Relaxed structures: IrAl2O6

One point defect at a time was put into IrAl2O6: O vacancy (site 2 of 2); Al-on-Ir antisite. The perfect cell has 36 atoms. Its lattice was held, and the atoms relaxed.

A neutral O vacancy (site 2 of 2) in IrAl2O6 (P42/mnm), 36-atom cell, relaxed in r2SCAN:
35
Lattice="-4.3988 4.3988 0 -4.3988 -4.3988 0 4.3988 0 8.803" pbc="T T T"
Ir -4.339 -4.339 0.002
O -5.747 -1.348 0.021
O -3.067 1.332 0.039
Al -2.091 -2.091 1.295
O -3.535 -0.934 1.516
O -5.333 0.864 1.516
Al -2.199 2.2 1.494
O -0.812 0.898 1.561
O -3.501 3.586 1.561
O -1.463 -1.463 2.874
O -5.723 -1.324 2.897
Al -0.206 -0.206 2.931
Al -4.403 -0.005 2.922
O -3.085 1.314 2.891
O 0.856 -0.808 4.349
O -0.808 0.856 4.349
O -3.561 -0.891 4.41
O -5.29 0.838 4.41
Ir -2.19 2.209 4.381
Ir -2.22 -2.22 4.505
Al 0.022 0.022 5.85
O -1.33 -1.33 5.934
Al -4.391 0.008 5.879
O -3.064 1.335 5.865
O -1.312 3.087 5.887
O 1.338 1.338 5.994
O -0.839 -3.494 7.307
O 0.857 -0.883 7.29
O -3.494 -0.839 7.307
O -0.883 0.857 7.29
Al -2.176 2.223 7.289
Al -2.202 -2.202 7.402
O -1.288 3.111 8.736
Ir -0.013 -0.013 8.801
O -3.015 1.384 8.798

A neutral O vacancy (site 2 of 2) in IrAl2O6 (P42/mnm), 36-atom cell, relaxed in PBEsol:
35
Lattice="-4.401 4.401 0 -4.401 -4.401 0 4.401 0 8.8134" pbc="T T T"
Ir -4.345 -4.345 0.002
O -5.747 -1.346 0.022
O -3.068 1.333 0.04
Al -2.096 -2.096 1.3
O -3.537 -0.928 1.513
O -5.329 0.864 1.513
Al -2.198 2.203 1.493
O -0.811 0.898 1.555
O -3.503 3.59 1.555
O -1.463 -1.463 2.882
O -5.724 -1.323 2.901
Al -0.198 -0.198 2.935
Al -4.404 -0.003 2.925
O -3.082 1.319 2.9
O -3.564 -0.899 4.412
O 0.86 -0.81 4.356
O -5.3 0.837 4.412
O -0.81 0.86 4.356
Ir -2.19 2.211 4.386
Ir -2.217 -2.217 4.511
O -1.329 -1.329 5.94
Al -4.397 0.004 5.886
Al 0.027 0.027 5.855
O -3.068 1.333 5.866
O -1.318 3.083 5.89
O 1.342 1.342 6.002
O -0.839 -3.499 7.319
O 0.853 -0.882 7.303
O -3.499 -0.839 7.319
O -0.882 0.853 7.303
Al -2.183 2.218 7.299
Al -2.203 -2.203 7.415
O -1.29 3.111 8.745
Ir -0.012 -0.012 8.812
O -3.019 1.382 8.81

A neutral Al-on-Ir antisite in IrAl2O6 (P42/mnm), 36-atom cell, relaxed in r2SCAN:
{"group": "Immm", "cell": {"a": 6.221, "b": 6.221, "c": 17.606}, "sites": [["Al", "2a", 0, 0, 0], ["Al", "4i", 0, 0, 0.1595], ["Al", "4i", 0, 0, 0.3322], ["Al", "4j", 0, 0.5, 0.0772], ["Al", "4j", 0, 0.5, 0.4152], ["Ir", "2c", 0, 0, 0.5], ["Ir", "4j", 0, 0.5, 0.2484], ["O", "4g", 0, 0.3001, 0], ["O", "4h", 0, 0.298, 0.5], ["O", "8l", 0, 0.3012, 0.3329], ["O", "8l", 0, 0.3041, 0.1643], ["O", "8m", 0.1946, 0, 0.4143], ["O", "8m", 0.1977, 0, 0.249], ["O", "8m", 0.2038, 0, 0.0833]]}

A neutral Al-on-Ir antisite in IrAl2O6 (P42/mnm), 36-atom cell, relaxed in PBEsol:
{"group": "Immm", "cell": {"a": 6.224, "b": 6.224, "c": 17.627}, "sites": [["Al", "2a", 0, 0, 0], ["Al", "4i", 0, 0, 0.1599], ["Al", "4i", 0, 0, 0.3321], ["Al", "4j", 0, 0.5, 0.0773], ["Al", "4j", 0, 0.5, 0.4153], ["Ir", "2c", 0, 0, 0.5], ["Ir", "4j", 0, 0.5, 0.2485], ["O", "4g", 0, 0.2999, 0], ["O", "4h", 0, 0.2983, 0.5], ["O", "8l", 0, 0.3015, 0.3327], ["O", "8l", 0, 0.3043, 0.1645], ["O", "8m", 0.1944, 0, 0.4145], ["O", "8m", 0.1977, 0, 0.249], ["O", "8m", 0.2036, 0, 0.0833]]}
